Relaxed structures: Ag3Cu3SnSb

Biaxial strain was applied to Ag3Cu3SnSb in the (001) plane. Positive strain is tensile. Indices refer to the conventional cell of the ordered crystal (Pmm2). The atoms and the rest of the lattice relaxed, so that the only stress is the imposed one.

Ag3Cu3SnSb (Pmm2), -1% biaxial strain in the (001) plane, relaxed in PBEsol (VASP):
{"group": "Pmm2", "cell": {"a": 4.414, "b": 5.735, "c": 5.14}, "sites": [["Ag", "1b", 0, 0.5, 0.308], ["Ag", "2g", 0, 0.2463, 0.8427], ["Cu", "1c", 0.5, 0, 0.698], ["Cu", "2h", 0.5, 0.2368, 0.1551], ["Sb", "1a", 0, 0, 0.3424], ["Sn", "1d", 0.5, 0.5, 0.656]]}

Ag3Cu3SnSb (Pmm2), +1% biaxial strain in the (001) plane, relaxed in PBEsol (VASP):
{"group": "Pmm2", "cell": {"a": 4.503, "b": 5.851, "c": 5.009}, "sites": [["Ag", "1b", 0, 0.5, 0.3131], ["Ag", "2g", 0, 0.2459, 0.8402], ["Cu", "1c", 0.5, 0, 0.6894], ["Cu", "2h", 0.5, 0.2346, 0.1565], ["Sb", "1a", 0, 0, 0.3386], ["Sn", "1d", 0.5, 0.5, 0.6655]]}

Ag3Cu3SnSb (Pmm2), +2% biaxial strain in the (001) plane, relaxed in PBEsol (VASP):
{"group": "Pmm2", "cell": {"a": 4.548, "b": 5.909, "c": 4.944}, "sites": [["Ag", "1b", 0, 0.5, 0.3156], ["Ag", "2g", 0, 0.2459, 0.8391], ["Cu", "1c", 0.5, 0, 0.6837], ["Cu", "2h", 0.5, 0.2323, 0.1572], ["Sb", "1a", 0, 0, 0.337], ["Sn", "1d", 0.5, 0.5, 0.6711]]}

Ag3Cu3SnSb (Pmm2), +2% biaxial strain in the (001) plane, other dimensions held, relaxed in PBEsol (VASP):
{"group": "Pmm2", "cell": {"a": 4.548, "b": 5.909, "c": 5.075}, "sites": [["Ag", "1b", 0, 0.5, 0.3115], ["Ag", "2g", 0, 0.2461, 0.8404], ["Cu", "1c", 0.5, 0, 0.6968], ["Cu", "2h", 0.5, 0.2325, 0.1537], ["Sb", "1a", 0, 0, 0.3392], ["Sn", "1d", 0.5, 0.5, 0.6643]]}
